Monoclinic PbMg5Se6 from first principles

This crystal was built from PbSn5Se6 (C2/m) by replacing Sn by Mg.

The geometry is from PBEsol (VASP, 450 eV cutoff) under symmetry constraints. Single-point runs followed with the hybrid HSE06 (VASP). Values from the machine-learned potential MACE-MPA-0 and r2SCAN (VASP) follow a separate relaxation.

Computing times, on virtual CPUs of a shared AMD EPYC server
Method | k-points | One run
PBEsol (VASP) | 4×4×4 | 97 s on 1 CPU
r2SCAN (VASP) | 4×4×4 | 3.3 min on 1 CPU
HSE06 (VASP) | 2×2×2 | 6 min on 1 CPU
M06-SX (VASP) | 2×2×2 | 6.8 min on 1 CPU
MACE-MPA-0 | n/a | under 1 s on 1 CPU
One run is the wall time to compute the 12-atom cell from scratch, at fixed geometry with those k-points, plus any analysis of its bands, orbitals and charges, which differs between methods.

Spin-orbit coupling is left out of the properties listed below, though the crystal holds Pb.

The crystal is monoclinic, C2/m (No. 12), with a = 6.836 Å, b = 11.852 Å, c = 6.829 Å, β = 109.5°. Its sites are Se 4i (0.736, 0, 0.263), 8j (0.265, 0.1767, 0.259); Mg 2d (0, 1/2, 1/2), 4g (0, 0.3304, 0), 4h (0, 0.1618, 1/2); Pb 2a (0, 0, 0). Mg has 6 Se at 2.64 to 2.83 Å; Pb has 6 Se at 2.94 Å.

Band gap (eV): PBEsol gives 1.57, HSE06 gives 2.26, r2SCAN gives 2.15
Formation energy (eV/atom): PBEsol gives −1.109, MACE-MPA-0 gives −1.089, r2SCAN gives −1.285
Volume per atom (Å³): PBEsol gives 21.72, MACE-MPA-0 gives 22.50, r2SCAN gives 22.05
Mean static permittivity: PBEsol gives 24.9
Bulk modulus (GPa): PBEsol gives 62, MACE-MPA-0 gives 58, r2SCAN gives 63
Harmonic-mean electron mass (m_e): PBEsol gives 0.389, r2SCAN gives 0.408
Harmonic-mean hole mass (m_e): PBEsol gives 0.62, r2SCAN gives 0.65
Mean electronic permittivity: PBEsol gives 8.25

In PBEsol the gap is indirect; the valence edge is mainly Se p and Pb s.

At 0 K, PBEsol finds no imaginary vibration at the zone centre.